Tetragonal CrFeCoRu from first principles

This crystal was derived from CrFe2Rh (I4/mmm) by replacing Rh by Ru, then relaxing it anew from a structure of space group I-4m2, then making a 1 + 1 superlattice of Fe and Co (001) planes.

Our DFT code relaxed the cell in PBEsol, with our DFT code's soft PAW datasets, plane waves to 420 eV, Gaussian smearing of 0.1 eV. That geometry also served for LDA (VASP). A copy was also relaxed with the machine-learned potential MACE-MPA-0.

Computing times, on virtual CPUs of a shared Intel Xeon server
Method | k-points | One run
PBEsol (our DFT code) | 11×11×11 | 1.8 min on 1 CPU
LDA (VASP) | 11×11×11 | not given
OFR2 (VASP) | 11×11×11 | not given
r2SCAN (our DFT code) | 11×11×11 | 2.1 min on 1 CPU
RPA@PBEsol (VASP) | n/a | not given
MACE-MPA-0 | n/a | under 1 s on 1 CPU
PBEsol+DMFT (w2dynamics) | 20×20×20 | not given
One run is the wall time to compute the 4-atom cell from scratch, at fixed geometry with those k-points, plus any analysis of its bands, orbitals and charges, which differs between methods. The RPA's time for a cell covers about twenty starts of its program, on the primitive cell and several k-meshes, which count as one run. DMFT's k-points and times are for primitive cells, which can have fewer atoms, and one run covers its bands and all the iterations of its loop.

The density of states is a broadened average over interpolated bands, and can be 20% or more from the value at the Fermi level itself. Bulk CrFeCoRu (1 + 1 superlattice) was computed with parallel spins. At its relaxed geometry under PBEsol, the lower of two antiparallel starts ends within 15 meV per magnetic atom, so the true order is left open.

The crystal is tetragonal (I-4m2). Its primitive cell in extended XYZ format, in Å:
4
Lattice="3.5787 0 0 0 3.5787 0 -1.7893 -1.7893 3.531" pbc="T T T"
Cr 0 0 0
Co 1.789 1.789 0
Fe 1.789 0 1.765
Ru 0 1.789 1.765

Property | Method and value
Formation energy (eV/atom) | MACE-MPA-0 gives 0.078
Spin moment per atom (μB) | LDA gives 0.08
Volume per atom (Å³) | MACE-MPA-0 gives 11.81
Bulk modulus (GPa) | MACE-MPA-0 gives 204
Density of states within 0.4 eV of E_F (states/eV per atom) | LDA gives 1.38

The hybrid HSE06 in our DFT code has no result, as its electronic state failed the program's own checks. Dynamical mean-field theory (PBEsol+DMFT in w2dynamics; U = 7.3 eV and J = 0.88 eV on Co d; U = 4.5 eV and J = 0.7 eV on Cr d; U = 6.6 eV and J = 0.82 eV on Fe d; U = 4.7 eV and J = 0.62 eV on Ru d) describes the paramagnet at 600 K. Such results depend on U and J. The paramagnet is a Fermi liquid. It has a mass enhancement of 1.7 and unscreened d moments of up to 0.8 μB.

At 0 K, MACE-MPA-0 finds no imaginary vibration in a supercell of 32 atoms. In PBEsol it is unstable against its elements. The RPA's numerical error is about 5 meV per atom in a crystal with a clear gap and 15 in one without (40 in a magnetic metal), or at times three times that, so it doesn't resolve smaller differences. Its formation energies count from magnetic elements whose own energies can be 0.1 to 0.2 eV per atom off. In RPA@PBEsol (VASP), at the PBEsol geometry and so with some strain energy, this crystal's formation energy from the elements is 0.131 eV/atom.